Relaxed structures: Al5P3As2

One point defect at a time was put into Al5P3As2: P vacancy (site 1 of 2); P vacancy (site 2 of 2); As vacancy. The perfect cell has 30 atoms. Its lattice was held, and the atoms relaxed.

Al5P3As2 (C2), relaxed in HSE06:
{"group": "C2", "cell": {"a": 12.42, "b": 5.557, "c": 8.783, "beta": 134.98}, "sites": [["Al", "2a", 0, 0.3854, 0], ["Al", "4c", 0.0935, 0.9001, 0.7915], ["Al", "4c", 0.1977, 0.4071, 0.5935], ["As", "4c", 0.2001, 0.65, 0.1018], ["P", "2b", 0, 0.65, 0.5], ["P", "4c", 0.102, 0.1501, 0.3034]]}

A neutral P vacancy (site 1 of 2) in Al5P3As2 (C2), 30-atom cell, spin-polarized, relaxed in HSE06:
29
Lattice="-6.2092 0 -6.2121 6.2112 0 -6.2141 6.2102 -8.3352 -0.001" pbc="T T T"
As 4.366 -6.386 -11.8
Al 2.451 -5.003 -11.132
P 0.54 -0.868 -10.677
Al 4.923 -7.836 -9.897
P 3.104 -3.62 -9.312
Al 1.222 -2.243 -8.799
P 5.595 -6.413 -8.099
P -0.618 -3.589 -8.097
Al 10.249 -7.767 -7.602
Al 3.73 -5.032 -7.512
Al -2.451 -2.204 -7.453
As 8.057 -3.611 -6.858
As 2 -0.796 -6.93
As 1.826 -6.402 -6.81
Al 6.113 -2.154 -6.479
Al 6.273 -7.719 -6.223
Al -0.003 -4.886 -6.182
As 4.326 -3.594 -5.611
As -1.77 -0.871 -5.444
Al 2.456 -7.823 -4.914
Al 2.451 -2.178 -4.916
P 6.816 -6.389 -4.327
P 0.646 -3.599 -4.294
Al 4.982 -5.01 -3.716
Al -1.148 -2.293 -3.434
P 3.141 -6.41 -3.129
P 2.972 -0.796 -3.028
Al 1.262 -5.074 -2.523
Al 7.187 -7.791 -2.43

A neutral P vacancy (site 1 of 2) in Al5P3As2 (C2), 30-atom cell, spin-polarized, relaxed in PBEsol:
29
Lattice="-6.202 0 -6.2049 6.2042 0 -6.207 6.2031 -8.3257 -0.0011" pbc="T T T"
As 4.359 -6.386 -11.795
Al 2.449 -4.996 -11.12
P 0.531 -0.871 -10.676
Al 4.914 -7.828 -9.885
P 3.107 -3.608 -9.305
Al 1.218 -2.241 -8.797
P 5.588 -6.405 -8.091
P -0.618 -3.586 -8.088
Al 10.265 -7.784 -7.604
Al 3.722 -5.027 -7.507
Al -2.447 -2.201 -7.44
As 2.004 -0.794 -6.93
As 1.818 -6.398 -6.802
As 8.038 -3.6 -6.847
Al 6.091 -2.128 -6.503
Al 6.269 -7.709 -6.217
Al -0.007 -4.876 -6.17
As 4.323 -3.586 -5.608
As -1.759 -0.874 -5.428
Al 2.454 -7.819 -4.908
Al 2.447 -2.174 -4.91
P 6.813 -6.387 -4.315
P 0.643 -3.589 -4.28
Al 4.978 -5.006 -3.713
Al -1.135 -2.267 -3.395
P 3.144 -6.411 -3.123
P 2.961 -0.792 -3.017
Al 1.266 -5.071 -2.518
Al 7.159 -7.802 -2.42

A neutral P vacancy (site 1 of 2) in Al5P3As2 (C2), 30-atom cell, spin-polarized, relaxed in r2SCAN:
29
Lattice="-6.2098 0 -6.2123 6.2116 0 -6.2141 6.2107 -8.3354 -0.0009" pbc="T T T"
As 4.365 -6.385 -11.799
Al 2.452 -5.002 -11.133
P 0.543 -0.866 -10.672
Al 4.926 -7.833 -9.898
P 3.104 -3.619 -9.313
Al 1.223 -2.243 -8.796
P 5.595 -6.412 -8.098
P -0.617 -3.591 -8.096
Al 10.235 -7.768 -7.594
Al 3.729 -5.032 -7.511
Al -2.452 -2.206 -7.453
As 8.058 -3.612 -6.857
As 1.991 -0.799 -6.925
As 1.828 -6.402 -6.812
Al 6.117 -2.155 -6.472
Al 6.269 -7.72 -6.223
Al -0.003 -4.891 -6.184
As 4.328 -3.595 -5.612
As -1.775 -0.869 -5.451
Al 2.457 -7.821 -4.916
Al 2.453 -2.182 -4.918
P 6.817 -6.39 -4.327
P 0.645 -3.6 -4.297
Al 4.982 -5.009 -3.716
Al -1.15 -2.288 -3.442
P 3.14 -6.409 -3.129
P 2.979 -0.799 -3.032
Al 1.262 -5.072 -2.522
Al 7.198 -7.794 -2.432

A neutral P vacancy (site 2 of 2) in Al5P3As2 (C2), 30-atom cell, spin-polarized, relaxed in HSE06:
29
Lattice="-6.2092 0 -6.2121 6.2112 0 -6.2141 6.2102 -8.3352 -0.001" pbc="T T T"
As 4.369 -6.375 -11.808
Al 2.45 -5.008 -11.139
P 0.617 -0.864 -10.566
Al 4.97 -7.857 -9.925
P 3.107 -3.612 -9.32
Al 1.241 -2.239 -8.734
P 5.591 -6.416 -8.13
P -0.637 -3.562 -8.061
Al 10.088 -7.576 -7.693
Al 3.763 -5.008 -7.502
Al -2.499 -2.192 -7.45
As 8.074 -3.739 -6.957
As 1.945 -0.716 -6.928
As 1.844 -6.375 -6.832
Al 6.211 -7.704 -6.214
Al 0.001 -4.879 -6.213
Al 6.211 -2.253 -6.214
As 4.349 -3.739 -5.471
As -1.943 -0.716 -5.498
Al 2.501 -2.192 -4.976
Al 2.334 -7.576 -4.735
P 0.639 -3.562 -4.365
P 6.831 -6.416 -4.298
Al -1.239 -2.239 -3.692
Al 4.945 -5.209 -3.478
P 3.106 -0.852 -3.107
Al 1.266 -5.209 -2.736
Al 7.452 -7.857 -2.503
P -0.615 -0.864 -1.86

A neutral P vacancy (site 2 of 2) in Al5P3As2 (C2), 30-atom cell, spin-polarized, relaxed in PBEsol:
29
Lattice="-6.202 0 -6.2049 6.2042 0 -6.207 6.2031 -8.3257 -0.0011" pbc="T T T"
As 4.36 -6.371 -11.802
P 0.625 -0.861 -10.558
Al 4.966 -7.853 -9.917
P 3.103 -3.606 -9.309
Al 1.237 -2.237 -8.724
P 5.593 -6.408 -8.128
P -0.643 -3.556 -8.054
Al 10.071 -7.544 -7.717
Al 3.764 -5.002 -7.494
Al -2.501 -2.187 -7.434
As 8.061 -3.745 -6.96
As 1.949 -0.706 -6.927
As 1.847 -6.371 -6.817
Al 6.204 -7.695 -6.207
Al 0.001 -4.871 -6.206
Al 6.204 -2.254 -6.207
As 4.348 -3.745 -5.454
As -1.947 -0.706 -5.485
Al 2.503 -2.187 -4.978
Al 8.644 -5.002 -4.92
Al 2.338 -7.544 -4.697
P 0.645 -3.556 -4.358
P 6.815 -6.408 -4.286
Al -1.234 -2.237 -3.688
Al 4.913 -5.223 -3.457
P 3.102 -0.854 -3.104
Al 1.291 -5.223 -2.75
Al 7.442 -7.853 -2.497
P -0.623 -0.861 -1.854

A neutral P vacancy (site 2 of 2) in Al5P3As2 (C2), 30-atom cell, spin-polarized, relaxed in r2SCAN:
29
Lattice="-6.2098 0 -6.2123 6.2116 0 -6.2141 6.2107 -8.3354 -0.0009" pbc="T T T"
As 4.367 -6.376 -11.81
Al 2.451 -5.008 -11.14
P 0.616 -0.862 -10.565
Al 4.969 -7.854 -9.926
P 3.107 -3.612 -9.32
Al 1.24 -2.239 -8.734
P 5.592 -6.415 -8.128
P -0.636 -3.564 -8.062
Al 10.082 -7.584 -7.687
Al 3.762 -5.008 -7.501
Al -2.498 -2.193 -7.452
As 8.074 -3.733 -6.951
As 1.94 -0.722 -6.924
As 1.846 -6.376 -6.831
Al 6.212 -7.707 -6.214
Al 0.001 -4.884 -6.213
Al 6.212 -2.249 -6.214
As 4.349 -3.733 -5.477
As -1.938 -0.722 -5.502
Al 2.5 -2.193 -4.974
Al 2.341 -7.584 -4.742
P 0.637 -3.564 -4.365
P 6.832 -6.415 -4.3
Al -1.238 -2.239 -3.693
Al 4.945 -5.201 -3.488
P 3.106 -0.851 -3.107
Al 1.267 -5.201 -2.726
Al 7.454 -7.854 -2.502
P -0.614 -0.862 -1.861

A neutral As vacancy in Al5P3As2 (C2), 30-atom cell, spin-polarized, relaxed in HSE06:
29
Lattice="-6.2092 0 -6.2121 6.2112 0 -6.2141 6.2102 -8.3352 -0.001" pbc="T T T"
As 4.316 -6.41 -11.774
Al 2.451 -4.971 -11.093
P 0.699 -0.852 -10.439
Al 4.983 -7.842 -9.899
P 3.144 -3.594 -9.286
Al 1.302 -2.287 -8.565
P 5.642 -6.412 -8.117
P -0.613 -3.616 -8.095
Al -2.457 -2.202 -7.552
Al 3.793 -5.04 -7.504
Al 9.58 -7.792 -7.376
As 1.856 -6.408 -6.846
As 8.064 -3.591 -6.846
Al 6.597 -7.709 -6.34
Al -0.031 -4.952 -6.22
Al 6.209 -2.121 -6.174
As -1.665 -0.781 -5.675
As 4.354 -3.618 -5.586
Al 2.389 -2.244 -5.099
Al 2.545 -7.794 -4.935
P 0.582 -3.589 -4.362
P 6.841 -6.398 -4.342
Al 4.979 -5.065 -3.685
Al -1.232 -2.199 -3.686
P 3.026 -0.849 -3.212
P 3.09 -6.401 -3.092
Al 1.236 -5.011 -2.564
Al 7.349 -7.831 -2.509
P -0.801 -0.783 -1.794

A neutral As vacancy in Al5P3As2 (C2), 30-atom cell, spin-polarized, relaxed in PBEsol:
29
Lattice="-6.202 0 -6.2049 6.2042 0 -6.207 6.2031 -8.3257 -0.0011" pbc="T T T"
As 4.307 -6.41 -11.761
Al 2.445 -4.964 -11.075
P 0.707 -0.855 -10.413
Al 4.977 -7.841 -9.887
P 3.14 -3.586 -9.268
Al 1.318 -2.259 -8.512
P 5.641 -6.413 -8.106
P -0.605 -3.603 -8.089
Al -2.458 -2.201 -7.554
Al 3.795 -5.036 -7.492
Al 9.564 -7.801 -7.366
As 1.853 -6.4 -6.838
As 8.054 -3.589 -6.838
Al 6.6 -7.718 -6.336
Al -0.036 -4.946 -6.215
Al 6.205 -2.118 -6.157
As -1.66 -0.78 -5.676
As 4.34 -3.606 -5.576
Al 2.367 -2.213 -5.141
Al 2.543 -7.786 -4.929
P 0.583 -3.58 -4.362
P 6.83 -6.397 -4.342
Al 4.974 -5.056 -3.68
Al -1.231 -2.198 -3.681
P 3.013 -0.852 -3.223
P 3.091 -6.398 -3.083
Al 1.237 -5.005 -2.566
Al 7.338 -7.824 -2.506
P -0.804 -0.782 -1.785

A neutral As vacancy in Al5P3As2 (C2), 30-atom cell, spin-polarized, relaxed in r2SCAN:
29
Lattice="-6.2098 0 -6.2123 6.2116 0 -6.2141 6.2107 -8.3354 -0.0009" pbc="T T T"
As 4.317 -6.411 -11.775
Al 2.453 -4.971 -11.096
P 0.696 -0.852 -10.441
Al 4.983 -7.84 -9.9
P 3.143 -3.595 -9.286
Al 1.304 -2.281 -8.561
P 5.64 -6.411 -8.116
P -0.612 -3.615 -8.094
Al -2.459 -2.205 -7.552
Al 3.792 -5.039 -7.502
Al 9.597 -7.795 -7.38
As 1.856 -6.408 -6.846
As 8.066 -3.592 -6.846
Al 6.577 -7.711 -6.333
Al -0.031 -4.956 -6.22
Al 6.211 -2.127 -6.173
As -1.678 -0.785 -5.672
As 4.352 -3.616 -5.585
Al 2.389 -2.236 -5.108
Al 2.54 -7.793 -4.935
P 0.585 -3.59 -4.365
P 6.841 -6.396 -4.341
Al 4.979 -5.06 -3.686
Al -1.232 -2.204 -3.688
P 3.028 -0.85 -3.211
P 3.091 -6.401 -3.092
Al 1.236 -5.009 -2.562
Al 7.356 -7.829 -2.509
P -0.79 -0.788 -1.797
